Y2Fe4SiGe3 (Amm2)

Y2Fe4SiGe3 was derived from YFe2Ge2 (I4/mmm) by replacing 25% of the Ge by Si in an ordered pattern.

How was it computed?
We optimised the atoms and lattice with plane-wave PBEsol in our DFT code, keeping the symmetry. We then ran r2SCAN+SOC (VASP) on the result. For comparison we relaxed it with the machine-learned potential PET-OMat-S.

Computing times, on virtual CPUs of a shared AMD EPYC server
Method | k-points | One run
PBEsol (our DFT code) | 6×6×6 | 2.1 min on 1 CPU
r2SCAN (our DFT code) | 6×6×6 | 2.2 min on 1 CPU
r2SCAN+SOC (VASP) | 6×6×6 | not given
PET-OMat-S | n/a | under 1 s on 1 CPU
One run is the wall time to compute the 10-atom cell from scratch, at fixed geometry with those k-points, plus any analysis of its bands, orbitals and charges, which differs between methods.

The spins were started parallel, and another order may lie lower.

Where are the atoms?
The crystal is orthorhombic (Amm2). Its primitive cell in JSON:
{"lattice_angstrom": [[-3.9443, 3.9443, 0.0], [-3.9428, -3.9428, 0.0], [1.9714, 1.9714, 4.8907]], "species": ["Fe", "Fe", "Fe", "Fe", "Si", "Ge", "Ge", "Ge", "Y", "Y"], "fractional": [[0.7555, 0.5014, 0.5045], [0.2445, 0.0031, 0.5045], [0.7555, 0.0031, 0.5045], [0.2445, 0.5014, 0.5045], [0.0, 0.3641, 0.7282], [0.5, 0.87, 0.7399], [0.5, 0.1334, 0.2668], [0.0, 0.6247, 0.2493], [0.0, 0.0002, 0.0004], [0.5, 0.4987, 0.9975]]}

What is known of its stability?
At 0 K, PBEsol finds no imaginary vibration at the zone centre.

What does the calculation predict?
Method | Formation energy (eV/atom) | Spin moment per atom (μB) | Volume per atom (Å³) | Bulk modulus (GPa)
PBEsol | −0.597 | 0.17 | 15.21 | 145
r2SCAN+SOC | n/a | 0.86 | n/a | n/a
PET-OMat-S | −0.519 | n/a | 15.81 | 115

It has no band gap in PBEsol, and the states at the Fermi level are mainly Fe d. In GPAW, PBEsol converged to another spin state.